Relaxed structures: Mg2Si

In Mg2Si, every Mg atom was replaced by Be, Zn or Cd. Each began in the structure of Mg2Si, and the atoms and the lattice relaxed within its symmetry.

Mg2Si (Fm-3m), relaxed in vdW-DF2 (VASP):
{"group": "Fm-3m", "cell": {"a": 6.399}, "sites": [["Mg", "8c", 0.25, 0.25, 0.25], ["Si", "4a", 0, 0, 0]]}

Be2Si (Fm-3m), unstable to distortion according to a learned potential, relaxed in LDA (VASP):
{"group": "Fm-3m", "cell": {"a": 5.224}, "sites": [["Be", "8c", 0.25, 0.25, 0.25], ["Si", "4a", 0, 0, 0]]}

Be2Si (Fm-3m), unstable to distortion according to a learned potential, relaxed in vdW-DF2 (VASP):
{"group": "Fm-3m", "cell": {"a": 5.317}, "sites": [["Be", "8c", 0.25, 0.25, 0.25], ["Si", "4a", 0, 0, 0]]}

Be2Si (Fm-3m), unstable to distortion according to a learned potential, relaxed in r2SCAN+D3(BJ) (GPAW):
{"group": "Fm-3m", "cell": {"a": 5.259}, "sites": [["Be", "8c", 0.25, 0.25, 0.25], ["Si", "4a", 0, 0, 0]]}

Be2Si (Fm-3m), unstable to distortion according to a learned potential, relaxed in HISS (our DFT code):
{"group": "Fm-3m", "cell": {"a": 5.27}, "sites": [["Be", "8c", 0.25, 0.25, 0.25], ["Si", "4a", 0, 0, 0]]}

Zn2Si (Fm-3m), relaxed in LDA (VASP):
{"group": "Fm-3m", "cell": {"a": 5.762}, "sites": [["Si", "4a", 0, 0, 0], ["Zn", "8c", 0.25, 0.25, 0.25]]}

Zn2Si (Fm-3m), relaxed in vdW-DF2 (VASP):
{"group": "Fm-3m", "cell": {"a": 6.142}, "sites": [["Si", "4a", 0, 0, 0], ["Zn", "8c", 0.25, 0.25, 0.25]]}

Zn2Si (Fm-3m), relaxed in r2SCAN+D3(BJ) (GPAW):
{"group": "Fm-3m", "cell": {"a": 5.798}, "sites": [["Si", "4a", 0, 0, 0], ["Zn", "8c", 0.25, 0.25, 0.25]]}

Cd2Si (Fm-3m), relaxed in LDA (VASP):
{"group": "Fm-3m", "cell": {"a": 6.305}, "sites": [["Cd", "8c", 0.25, 0.25, 0.25], ["Si", "4a", 0, 0, 0]]}

Cd2Si (Fm-3m), relaxed in vdW-DF2 (VASP):
{"group": "Fm-3m", "cell": {"a": 6.781}, "sites": [["Cd", "8c", 0.25, 0.25, 0.25], ["Si", "4a", 0, 0, 0]]}

Cd2Si (Fm-3m), relaxed in r2SCAN+D3(BJ) (GPAW):
{"group": "Fm-3m", "cell": {"a": 6.371}, "sites": [["Cd", "8c", 0.25, 0.25, 0.25], ["Si", "4a", 0, 0, 0]]}

Cd2Si (Fm-3m), relaxed in HISS (our DFT code):
{"group": "Fm-3m", "cell": {"a": 6.41}, "sites": [["Cd", "8c", 0.25, 0.25, 0.25], ["Si", "4a", 0, 0, 0]]}

Cd2Si (Fm-3m), relaxed in vdW-DF-C09 (SIESTA):
{"group": "Fm-3m", "cell": {"a": 6.396}, "sites": [["Cd", "8c", 0.25, 0.25, 0.25], ["Si", "4a", 0, 0, 0]]}
